Monoclinic Al6P3Sb2As from first principles

This crystal was modelled from Al2PSb (P-4m2; itself made from AlP by substitution) by replacing 33.3% of the Sb by As in an ordered pattern.

How was it computed?
PBE: plane-wave DFT (VASP), gave the structure
PBE0@PBE: hybrid DFT (GPAW), at the PBE geometry
PET-MAD-S 1.6: machine-learned potential, relaxed for itself

Computing times, on virtual CPUs of a shared server
Method | k-points | One run
PBE (VASP) | 5×5×3 | not given
r2SCAN+D3(BJ) (GPAW) | 5×5×3 | 9.8 min on 4 CPUs
PBE0@PBE (GPAW) | 3×3×2 | 4.1 min on 2 CPUs
PET-MAD-S 1.6 | n/a | under 1 s on 1 CPU
One run is the wall time to compute the 12-atom cell from scratch, at fixed geometry with those k-points, plus any analysis of its bands, orbitals and charges, which differs between methods.

The PBE0@PBE k-mesh misses a band edge, which was reached by a step of 0.32 eV along the PBE bands. The formation energy's elemental references include orthorhombic P.

Where are the atoms?
The crystal is monoclinic (C2). Its primitive cell in fractional coordinates:
a, b, c = 5.77, 7.081, 8.185 Å; α, β, γ = 73.11°, 90°, 114.04°
Al 0.9321 0.3551 0.9281
Al 0.2362 0.0029 0.2629
Al 0.604 0.6859 0.5808
Al 0.5848 0.6475 0.0858
Al 0.9 0.3304 0.4037
Al 0.2437 0.9782 0.7386
P 0.833 0.6667 0.8333
P 0.167 0.3338 0.1724
P 0.4999 0.9995 0.4943
As 0.832 0.6667 0.3333
Sb 0.1678 0.3349 0.6632
Sb 0.4996 0.9985 0.0034

What does the calculation predict?
Band gap (eV): PBE gives 0.82, PBE0@PBE gives 2.07
Formation energy (eV/atom): PBE gives −0.394, PET-MAD-S 1.6 gives −0.493
Volume per atom (Å³): PBE gives 24.13, PET-MAD-S 1.6 gives 23.70
Bulk modulus (GPa): PBE gives 66, PET-MAD-S 1.6 gives 65

In PBE the gap is nearly direct in this ordered cell; the valence edge is mainly Sb p and P p.

What is known of its stability?
At 0 K, PBE finds no imaginary vibration at the zone centre. Its PBE energy of mixing from Al2PSb and Al2PAs in the P-4m2 structure is +5 meV/atom.